Relaxed structures: CoNi2Cu

Films of CoNi2Cu with (110) faces were cut to different thicknesses. Each has the bulk's composition, and bare surfaces. Indices refer to the conventional cell of the ordered crystal (Pmm2). The in-plane lattice was held at the bulk's, and all atoms relaxed.

The (110) surface of CoNi2Cu (Pmm2), 4.0 Å film, spin-polarized, relaxed in PBEsol (VASP):
8
Lattice="4.9123 0 0 0 4.2943 0 0 0 15.012" pbc="T T F"
Cu 2.469 2.879 6.428
Ni 0.024 2.896 6.538
Co 1.2 0.734 6.583
Ni 3.676 0.743 6.553
Co 1.2 3.663 8.429
Ni 0.024 1.501 8.474
Ni 3.676 3.653 8.459
Cu 2.469 1.518 8.584

The (110) surface of CoNi2Cu (Pmm2), 6.0 Å film, spin-polarized, relaxed in PBEsol (VASP):
12
Lattice="4.9123 0 0 0 4.2943 0 0 0 17.0239" pbc="T T F"
Cu 2.468 2.892 6.433
Ni 3.687 0.739 6.53
Co 1.195 0.734 6.557
Ni 0.025 2.893 6.56
Ni 0.024 1.5 8.512
Cu 2.475 1.5 8.512
Co 1.193 3.647 8.512
Ni 3.665 3.647 8.512
Ni 0.025 0.106 10.464
Co 1.195 2.266 10.466
Ni 3.687 2.26 10.494
Cu 2.468 0.107 10.59

The (110) surface of CoNi2Cu (Pmm2), 8.0 Å film, spin-polarized, relaxed in PBEsol (VASP):
16
Lattice="4.9123 0 0 0 4.2943 0 0 0 19.0359" pbc="T T F"
Cu 2.469 2.893 6.424
Ni 3.686 0.742 6.535
Co 1.191 0.736 6.569
Ni 0.023 2.889 6.552
Ni 0.026 1.512 8.535
Cu 2.473 1.526 8.517
Co 1.193 3.66 8.476
Ni 3.676 3.652 8.501
Ni 0.026 0.089 10.501
Cu 2.473 0.076 10.518
Ni 3.676 2.244 10.535
Co 1.193 2.236 10.56
Co 1.191 0.866 12.467
Ni 3.686 0.86 12.501
Ni 0.023 3.007 12.484
Cu 2.469 3.003 12.612
